Relaxed structures: LaYAl2O6

In LaYAl2O6, every La atom was replaced by Sc or Lu. Each began in the structure of LaYAl2O6, and the atoms and the lattice relaxed within its symmetry.

LuYAl2O6 (P4/mmm), unstable to distortion according to a learned potential, relaxed in PBEsol (VASP):
{"group": "P4/mmm", "cell": {"a": 3.658, "c": 7.314}, "sites": [["Al", "2g", 0, 0, 0.2517], ["Lu", "1d", 0.5, 0.5, 0.5], ["O", "1a", 0, 0, 0], ["O", "1b", 0, 0, 0.5], ["O", "4i", 0, 0.5, 0.2529], ["Y", "1c", 0.5, 0.5, 0]]}
